Crystal record: BaMgPdCd (R3m)

This crystal was modelled from BaMgPdZn (R3m) by replacing Zn by Cd.

Method
Structure relaxed by r2SCAN in our DFT code. Also run on that structure: RPA@r2SCAN (VASP). Relaxed separately: the hybrid HSE06 (our DFT code) and PBEsol (our DFT code).

Computing times, on virtual CPUs of a shared AMD EPYC server
Method | k-points | One run
r2SCAN (our DFT code) | 10×10×7 | 2.8 min on 1 CPU
r2SCAN (VASP) | 10×10×7 | not given
PBEsol (our DFT code) | 10×10×7 | 85 s on 1 CPU
r2SCAN+SOC (our DFT code) | 10×10×7 | 71 s on 12 CPUs
HSE06 (our DFT code) | 8×8×6 | 86 s on 4 CPUs
HSEsol (our DFT code) | 8×8×6 | 77 s on 4 CPUs
RPA@r2SCAN (VASP) | n/a | not given
One run is the wall time to compute the 4-atom cell from scratch, at fixed geometry with those k-points, plus any analysis of its bands, orbitals and charges, which differs between methods. The RPA's time for a cell covers about twenty starts of its program, on the primitive cell and several k-meshes, which count as one run.

The RPA's numerical error is about 5 meV per atom in a crystal with a clear gap and 15 in one without, or at times three times that, so it doesn't resolve smaller differences. The Fermi velocity is from interpolated bands, which at times puts it 10 to 20% too low. HSE06 tends to make a metal's bands too wide and its moments too large, so a GGA is often nearer to measurement. The density of states is a broadened average over interpolated bands, and can be 20% or more from the value at the Fermi level itself.

Structure
The crystal is trigonal (R3m). Its primitive cell in extended XYZ format, in Å:
4
Lattice="-4.7781 0 0 -2.389 4.1379 0 2.389 -1.3793 -5.7636" pbc="T T T"
Mg -2.389 1.379 -2.635
Cd 0 0 -3.414
Pd -4.778 2.759 -2.521
Ba -4.778 2.759 -5.762

Properties
Property | r2SCAN | HSE06 | PBEsol | RPA@r2SCAN
Formation energy (eV/atom) | −0.449 | −0.502 | −0.410 | −0.426
Volume per atom (Å³) | 28.49 | 28.95 | 27.31 | n/a
Bulk modulus (GPa) | n/a | 34 | 38 | n/a
Density of states at E_F (states/eV per atom) | 0.59 | 0.53 | 0.61 | n/a
Shear modulus (GPa) | n/a | 14 | 16 | n/a
Debye temperature from elasticity (K) | n/a | 171 | 184 | n/a
Highest phonon at Γ (cm⁻¹) | 249 | 241 | 257 | n/a
Mean Fermi velocity (10⁵ m/s) | 5.3 | 6.1 | 5.0 | n/a

It has no band gap in r2SCAN. It has none in HSE06 or HSEsol either.

Stability
At 0 K, r2SCAN finds no imaginary vibration at the zone centre.